Relaxed structures: Cd6SSe2Te3

The amount of Sb in Cd6SSe2Te3 was varied, by putting it in place of one Te atom (site 2 of 3) in cells of 36 and 24 atoms. In each cell the atoms and the lattice relaxed.

Cd6SSe2Te3 (Cm), relaxed in vdW-DF3-opt1 (Quantum ESPRESSO):
{"group": "Cm", "cell": {"a": 16.443, "b": 4.442, "c": 10.551, "beta": 105.8}, "sites": [["Cd", "2a", 0.0546, 0, 0.6168], ["Cd", "2a", 0.1126, 0, 0.2426], ["Cd", "2a", 0.2136, 0.5, 0.9288], ["Cd", "2a", 0.2747, 0.5, 0.5446], ["Cd", "2a", 0.3878, 0, 0.2892], ["Cd", "2a", 0.4583, 0, 0.8757], ["S", "2a", 0.0714, 0.5, 0.7509], ["Se", "2a", 0.1804, 0, 0.4981], ["Se", "2a", 0.4036, 0.5, 0.4363], ["Te", "2a", 0.0122, 0.5, 0.1538], ["Te", "2a", 0.2316, 0, 0.096], ["Te", "2a", 0.3509, 0.5, 0.8153]]}

Cd6SSe2Te3 (Cm), relaxed in HSE06 (our DFT code):
{"group": "Cm", "cell": {"a": 16.509, "b": 4.465, "c": 10.617, "beta": 105.54}, "sites": [["Cd", "2a", 0.055, 0, 0.6175], ["Cd", "2a", 0.1126, 0, 0.2403], ["Cd", "2a", 0.2134, 0.5, 0.9299], ["Cd", "2a", 0.2743, 0.5, 0.5448], ["Cd", "2a", 0.3886, 0, 0.2903], ["Cd", "2a", 0.4568, 0, 0.8761], ["S", "2a", 0.0713, 0.5, 0.7527], ["Se", "2a", 0.18, 0, 0.4955], ["Se", "2a", 0.4041, 0.5, 0.4371], ["Te", "2a", 0.0125, 0.5, 0.1535], ["Te", "2a", 0.2331, 0, 0.0965], ["Te", "2a", 0.3501, 0.5, 0.8141]]}

Sb substituting for Te (site 2 of 3) in Cd6SSe2Te3 (Cm), 11.1% Sb, relaxed in r2SCAN (our DFT code):
36
Lattice="-2.8239 0 10.3069 8.3062 -6.5601 0.003 8.3062 6.5601 0.003" pbc="T T T"
Cd 4.554 0 0.702
Cd 12.865 -2.05 0.791
Cd 12.865 2.05 0.791
Cd 8.663 -4.374 1.256
Cd 8.641 0 1.27
Cd 8.663 4.374 1.256
Te 1.997 0 1.932
Te 10.28 -2.182 1.954
Te 10.28 2.182 1.954
S 6.441 -4.375 2.542
S 6.391 0 2.515
S 6.441 4.375 2.542
Cd 6.298 -2.185 3.945
Cd 6.298 2.185 3.945
Cd 14.653 0 3.963
Cd 10.751 -2.15 4.717
Cd 2.477 0 4.697
Cd 10.751 2.15 4.717
Se 3.902 -2.205 5.215
Se 12.262 0 5.213
Se 3.902 2.205 5.215
Se 8.282 -2.163 5.763
Se 0.031 0 5.79
Se 8.282 2.163 5.763
Cd 8.176 -4.345 7.295
Cd 8.176 4.345 7.295
Cd 8.14 0 7.38
Cd 4.27 -2.22 7.824
Cd 4.27 2.22 7.824
Cd 12.541 0 7.854
Te 5.766 -4.383 8.731
Te 5.663 0 8.745
Te 5.766 4.383 8.731
Sb 10.182 0 9.219
Te 1.876 -2.265 9.306
Te 1.876 2.265 9.306

Sb substituting for Te (site 2 of 3) in Cd6SSe2Te3 (Cm), 11.1% Sb, relaxed in PBEsol (our DFT code):
36
Lattice="-2.7967 0 10.2097 8.2316 -6.4878 0.0044 8.2316 6.4878 0.0044" pbc="T T T"
Cd 4.519 0 0.688
Cd 12.758 -2.022 0.786
Cd 12.758 2.022 0.786
Cd 8.586 -4.327 1.25
Cd 8.561 0 1.264
Cd 8.586 4.327 1.25
Te 10.194 -2.158 1.932
Te 1.987 0 1.91
Te 10.194 2.158 1.932
S 6.385 -4.327 2.52
S 6.331 0 2.492
S 6.385 4.327 2.52
Cd 6.24 -2.16 3.908
Cd 14.524 0 3.927
Cd 6.24 2.16 3.908
Cd 10.649 -2.126 4.671
Cd 2.449 0 4.652
Cd 10.649 2.126 4.671
Se 3.866 -2.182 5.164
Se 12.152 0 5.162
Se 3.866 2.182 5.164
Se 8.205 -2.137 5.712
Se 0.028 0 5.74
Se 8.205 2.137 5.712
Cd 8.105 -4.295 7.237
Cd 8.105 4.295 7.237
Cd 8.057 0 7.318
Cd 4.228 -2.197 7.75
Cd 4.228 2.197 7.75
Cd 12.441 0 7.774
Te 5.715 -4.334 8.657
Te 5.61 0 8.672
Te 5.715 4.334 8.657
Sb 10.097 0 9.123
Te 1.862 -2.246 9.219
Te 1.862 2.246 9.219

Sb substituting for Te (site 2 of 3) in Cd6SSe2Te3 (Cm), 11.1% Sb, relaxed in vdW-DF3-opt1 (Quantum ESPRESSO):
36
Lattice="-2.826 0 10.2635 8.2847 -6.5174 -0.0046 8.2847 6.5174 -0.0046" pbc="T T T"
Cd 4.539 0 0.685
Cd 12.834 -2.022 0.774
Cd 12.834 2.022 0.774
Cd 8.629 -4.346 1.25
Cd 8.629 4.346 1.25
Cd 8.604 0 1.268
Te 10.256 -2.168 1.929
Te 1.995 0 1.917
Te 10.256 2.168 1.929
S 6.419 -4.347 2.529
S 6.362 0 2.5
S 6.419 4.347 2.529
Cd 6.272 -2.169 3.925
Cd 14.616 0 3.936
Cd 6.272 2.169 3.925
Cd 10.708 -2.133 4.685
Cd 2.459 0 4.675
Cd 10.708 2.133 4.685
Se 3.885 -2.194 5.179
Se 12.229 0 5.171
Se 3.885 2.194 5.179
Se 8.252 -2.143 5.73
Se 8.252 2.143 5.73
Se 0.027 0 5.768
Cd 8.157 -4.312 7.263
Cd 8.157 4.312 7.263
Cd 8.106 0 7.355
Cd 4.25 -2.208 7.776
Cd 12.513 0 7.796
Cd 4.25 2.208 7.776
Te 5.752 -4.354 8.692
Te 5.641 0 8.71
Te 5.752 4.354 8.692
Sb 10.163 0 9.155
Te 1.873 -2.26 9.263
Te 1.873 2.26 9.263

Sb substituting for Te (site 2 of 3) in Cd6SSe2Te3 (Cm), 11.1% Sb, relaxed in HSE06 (our DFT code):
36
Lattice="-2.8201 0 10.3135 8.2928 -6.5985 0.0023 8.2928 6.5985 0.0023" pbc="T T T"
Cd 4.558 0 0.701
Cd 12.855 -2.085 0.787
Cd 12.855 2.085 0.787
Cd 8.663 -4.402 1.258
Cd 8.643 0 1.269
Cd 8.663 4.402 1.258
Te 10.265 -2.197 1.946
Te 1.996 0 1.93
Te 10.265 2.197 1.946
S 6.438 -4.4 2.547
S 6.392 0 2.519
S 6.438 4.4 2.547
Cd 6.29 -2.197 3.946
Cd 6.29 2.197 3.946
Cd 14.624 0 3.962
Cd 10.734 -2.174 4.709
Cd 2.471 0 4.696
Cd 10.734 2.174 4.709
Se 3.891 -2.214 5.223
Se 12.223 0 5.207
Se 3.891 2.214 5.223
Se 8.269 -2.184 5.777
Se 0.025 0 5.801
Se 8.269 2.184 5.777
Cd 8.147 -4.376 7.304
Cd 8.147 4.376 7.304
Cd 8.131 0 7.37
Cd 4.267 -2.226 7.836
Cd 12.518 0 7.844
Cd 4.267 2.226 7.836
Te 5.732 -4.412 8.738
Te 5.658 0 8.749
Te 5.732 4.412 8.738
Sb 10.161 0 9.238
Te 1.866 -2.27 9.311
Te 1.866 2.27 9.311

Sb substituting for Te (site 2 of 3) in Cd6SSe2Te3 (Cm), 16.7% Sb, spin-polarized, relaxed in r2SCAN (our DFT code):
24
Lattice="-8.242 2.1809 0.0051 0.0101 8.7609 -0.0104 2.8208 4.3956 -10.3724" pbc="T T T"
Cd -0.879 6.482 -9.631
Cd -0.905 11.022 -9.625
Cd -5.075 8.754 -9.104
Cd -5.067 13.155 -9.099
Te -3.442 6.578 -8.406
Te -3.464 10.951 -8.407
S 0.952 6.574 -7.818
S 0.948 10.955 -7.833
Cd 0.824 4.38 -6.41
Cd 0.855 8.772 -6.424
Cd -2.992 6.581 -5.639
Cd -2.987 10.96 -5.643
Se -1.526 8.77 -5.155
Se -1.548 4.389 -5.094
Se -5.449 6.556 -4.569
Se -5.436 10.944 -4.563
Cd -5.572 4.374 -3.025
Cd -5.543 8.745 -3.01
Cd -1.173 4.41 -2.478
Cd -1.235 8.798 -2.537
Te 0.258 2.199 -1.575
Te 0.25 6.625 -1.574
Sb -3.569 8.727 -1.07
Te -3.574 4.363 -1

Sb substituting for Te (site 2 of 3) in Cd6SSe2Te3 (Cm), 16.7% Sb, spin-polarized, relaxed in PBEsol (our DFT code):
24
Lattice="-8.1624 2.1593 0.0059 0.0085 8.6685 -0.0087 2.7932 4.3469 -10.2714" pbc="T T T"
Cd -0.865 6.415 -9.537
Cd -0.889 10.906 -9.532
Cd -5.028 8.661 -9.012
Cd -5.018 13.016 -9.009
Te -3.404 6.508 -8.327
Te -3.425 10.834 -8.331
S 0.941 10.839 -7.756
S 0.943 6.504 -7.74
Cd 0.848 8.68 -6.361
Cd 0.817 4.332 -6.348
Cd -2.969 6.507 -5.584
Cd -2.967 10.844 -5.589
Se -1.514 8.676 -5.112
Se -1.533 4.34 -5.045
Se -5.399 6.489 -4.519
Se -5.387 10.831 -4.511
Cd -5.52 4.331 -2.982
Cd -5.497 8.655 -2.975
Cd -1.165 4.361 -2.452
Cd -1.225 8.7 -2.52
Te 0.25 2.169 -1.553
Te 0.244 6.554 -1.553
Sb -3.534 8.639 -1.062
Te -3.539 4.319 -0.987
